Tetragonal Pb2SrCaTi4O12 from first principles

Pb2SrCaTi4O12 was derived from BaSrTi2O6 (P4/mmm; itself made from SrTiO3 by substitution) by replacing 50% of the Sr by Ca in an ordered pattern, then replacing Ba by Pb.

The geometry is from LDA (our DFT code, 420 eV cutoff) under symmetry constraints. Single-point runs followed with the hybrid PBE0 (our DFT code) and PBE+U (VASP; U = 3 eV on Ti d).

Computing times, on virtual CPUs of a shared Intel Xeon (Granite Rapids) server
Method | k-points | One run
LDA (our DFT code) | 4×4×4 | 29 s on 1 CPU
PBE+U (VASP) | 4×4×4 | not given
r2SCAN (VASP) | 4×4×4 | not given
PBE0 (our DFT code) | 2×2×2 | 2.1 min on 1 CPU
One run is the wall time to compute the 20-atom cell from scratch, at fixed geometry with those k-points, plus any analysis of its bands, orbitals and charges, which differs between methods.

A machine-learned potential finds that this structure, once disturbed, distorts and gains at least 32 meV per atom. Spin-orbit coupling is left out of the properties listed below, though the crystal holds Pb.

Property | Method and value
Band gap (eV) | LDA gives 1.92, PBE0 gives 4.00, PBE+U gives 2.40
Formation energy (eV/atom) | LDA gives −3.063
Volume per atom (Å³) | LDA gives 11.47
Highest TO phonon at Γ (cm⁻¹) | LDA gives 854

In LDA the gap is direct; the valence edge is mainly O p; the conduction edge is mainly Ti d.

At 0 K, LDA finds it unstable, with imaginary vibration at the zone centre (down to 130i cm⁻¹).

data_Pb2SrCaTi4O12
_symmetry_space_group_name_H-M 'I4/mmm'
_symmetry_Int_Tables_number 139
_cell_length_a 5.453
_cell_length_b 5.453
_cell_length_c 15.434
_cell_angle_alpha 90
_cell_angle_beta 90
_cell_angle_gamma 90
loop_
_atom_site_label
_atom_site_fract_x
_atom_site_fract_y
_atom_site_fract_z
O1 0.2478 0.2478 0.1207
O2 0 0.5 0.25
O3 0 0.5 0
Ti1 0 0.5 0.1232
Ca1 0 0 0
Sr1 0 0 0.5
Pb1 0 0 0.2468

Ti has 6 O at 1.90 to 1.96 Å.